Relaxed structures: Mo2WMn6Si3

In Mo2WMn6Si3, every W atom was replaced by V, Cr or Nb. Each began in the structure of Mo2WMn6Si3, and the atoms and the lattice relaxed within its symmetry.

Mo2WMn6Si3 (C2/m), relaxed in HISS:
{"group": "C2/m", "cell": {"a": 8.116, "b": 5.659, "c": 6.362, "beta": 107.04}, "sites": [["Mn", "4e", 0.25, 0.25, 0], ["Mn", "8j", 0.0832, 0.2505, 0.3336], ["Mo", "4i", 0.167, 0.5, 0.6668], ["Si", "2b", 0, 0.5, 0], ["Si", "4i", 0.1667, 0, 0.6665], ["W", "2a", 0, 0, 0]]}

VMo2Mn6Si3 (C2/m), relaxed in PBEsol:
{"group": "C2/m", "cell": {"a": 8.099, "b": 5.615, "c": 6.323, "beta": 106.45}, "sites": [["Mn", "4e", 0.25, 0.25, 0], ["Mn", "8j", 0.0814, 0.2483, 0.33], ["Mo", "4i", 0.1691, 0.5, 0.6672], ["Si", "2b", 0, 0.5, 0], ["Si", "4i", 0.1667, 0, 0.6694], ["V", "2a", 0, 0, 0]]}

VMo2Mn6Si3 (C2/m), relaxed in HSE06:
{"group": "C2/m", "cell": {"a": 8.074, "b": 5.621, "c": 6.319, "beta": 106.89}, "sites": [["Mn", "4e", 0.25, 0.25, 0], ["Mn", "8j", 0.082, 0.2487, 0.3309], ["Mo", "4i", 0.1692, 0.5, 0.6682], ["Si", "2b", 0, 0.5, 0], ["Si", "4i", 0.1663, 0, 0.6695], ["V", "2a", 0, 0, 0]]}

VMo2Mn6Si3 (C2/m), relaxed in HISS:
{"group": "C2/m", "cell": {"a": 8.042, "b": 5.609, "c": 6.299, "beta": 107.09}, "sites": [["Mn", "4e", 0.25, 0.25, 0], ["Mn", "8j", 0.0823, 0.2487, 0.331], ["Mo", "4i", 0.1689, 0.5, 0.6686], ["Si", "2b", 0, 0.5, 0], ["Si", "4i", 0.1662, 0, 0.6694], ["V", "2a", 0, 0, 0]]}

CrMo2Mn6Si3 (C2/m), relaxed in PBEsol:
{"group": "C2/m", "cell": {"a": 8.073, "b": 5.604, "c": 6.304, "beta": 106.71}, "sites": [["Cr", "2a", 0, 0, 0], ["Mn", "4e", 0.25, 0.25, 0], ["Mn", "8j", 0.0799, 0.2472, 0.3276], ["Mo", "4i", 0.1698, 0.5, 0.6677], ["Si", "2b", 0, 0.5, 0], ["Si", "4i", 0.1673, 0, 0.6691]]}

CrMo2Mn6Si3 (C2/m), relaxed in HSE06:
{"group": "C2/m", "cell": {"a": 8.046, "b": 5.618, "c": 6.304, "beta": 107.25}, "sites": [["Cr", "2a", 0, 0, 0], ["Mn", "4e", 0.25, 0.25, 0], ["Mn", "8j", 0.0809, 0.2471, 0.328], ["Mo", "4i", 0.1691, 0.5, 0.6677], ["Si", "2b", 0, 0.5, 0], ["Si", "4i", 0.1664, 0, 0.6691]]}

CrMo2Mn6Si3 (C2/m), relaxed in HISS:
{"group": "C2/m", "cell": {"a": 8.022, "b": 5.604, "c": 6.287, "beta": 107.3}, "sites": [["Cr", "2a", 0, 0, 0], ["Mn", "4e", 0.25, 0.25, 0], ["Mn", "8j", 0.0813, 0.2471, 0.3282], ["Mo", "4i", 0.1688, 0.5, 0.6674], ["Si", "2b", 0, 0.5, 0], ["Si", "4i", 0.1663, 0, 0.6691]]}

NbMo2Mn6Si3 (C2/m), relaxed in PBEsol:
{"group": "C2/m", "cell": {"a": 8.207, "b": 5.664, "c": 6.396, "beta": 105.96}, "sites": [["Mn", "4e", 0.25, 0.25, 0], ["Mn", "8j", 0.0854, 0.2515, 0.3372], ["Mo", "4i", 0.1658, 0.5, 0.6666], ["Nb", "2a", 0, 0, 0], ["Si", "2b", 0, 0.5, 0], ["Si", "4i", 0.1665, 0, 0.6663]]}

NbMo2Mn6Si3 (C2/m), relaxed in HSE06:
{"group": "C2/m", "cell": {"a": 8.179, "b": 5.679, "c": 6.396, "beta": 106.57}, "sites": [["Mn", "4e", 0.25, 0.25, 0], ["Mn", "8j", 0.0852, 0.2518, 0.3373], ["Mo", "4i", 0.1658, 0.5, 0.6675], ["Nb", "2a", 0, 0, 0], ["Si", "2b", 0, 0.5, 0], ["Si", "4i", 0.1666, 0, 0.6654]]}

NbMo2Mn6Si3 (C2/m), relaxed in HISS:
{"group": "C2/m", "cell": {"a": 8.146, "b": 5.67, "c": 6.381, "beta": 106.77}, "sites": [["Mn", "4e", 0.25, 0.25, 0], ["Mn", "8j", 0.0851, 0.2518, 0.3371], ["Mo", "4i", 0.1658, 0.5, 0.6679], ["Nb", "2a", 0, 0, 0], ["Si", "2b", 0, 0.5, 0], ["Si", "4i", 0.1667, 0, 0.6649]]}
